Crystal record: SnZn7Se4Te4 (Pm)

This crystal was derived from SnGe7Se4Te4 (Pm; itself made from GeTe by substitution) by replacing Ge by Zn.

VASP relaxed the cell in r2SCAN+rVV10, with PBE PAW potentials (Zn, Se, Sn_d, Te), a 500 eV cutoff, Gaussian smearing of 0.1 eV. A copy was also relaxed with rev-vdW-DF2 (VASP).

Computing times, on virtual CPUs of a shared Intel Xeon server
Method | k-points | One run
r2SCAN+rVV10 (VASP) | 4×8×3 | 6 min on 16 CPUs
rev-vdW-DF2 (VASP) | 4×8×3 | 4.4 min on 8 CPUs
HSE06 (VASP) | 2×4×2 | 21 min on 16 CPUs
One run is the wall time to compute the 16-atom cell from scratch, at fixed geometry with those k-points, plus any analysis of its bands, orbitals and charges, which differs between methods.

An atom moved by 1.1 Å as the cell relaxed, so its bonds may not be those that it was built with. A machine-learned potential finds that this structure, once disturbed, distorts and gains at least 159 meV per atom. The density of states is a broadened average over interpolated bands, and can be 20% or more from the value at the Fermi level itself.

Method | Formation energy (eV/atom) | Volume per atom (Å³) | Density of states within 0.4 eV of E_F (states/eV per atom)
r2SCAN+rVV10 | −0.371 | 22.18 | 0.15
rev-vdW-DF2 | −0.310 | 22.57 | 0.21

It has no band gap in r2SCAN+rVV10.

The crystal is monoclinic (Pm). Its primitive cell in extended XYZ format, in Å:
16
Lattice="7.9553 0 0.0253 0 3.9392 0 -3.9393 0 11.3098" pbc="T T T"
Zn -0.923 0 6.788
Zn 6.866 0 1.554
Zn 5.113 1.97 4.14
Zn -2.858 1.97 9.963
Zn 3.113 0 1.369
Zn 0.926 1.97 4.296
Zn 1.239 1.97 10.238
Se 5.086 1.97 1.494
Se 0.773 1.97 6.889
Se 2.895 0 9.926
Se -1.056 0 4.226
Sn 2.837 0 7.175
Te -0.831 0 10.007
Te 2.985 0 4.05
Te 0.858 1.97 1.361
Te 5.104 1.97 7.204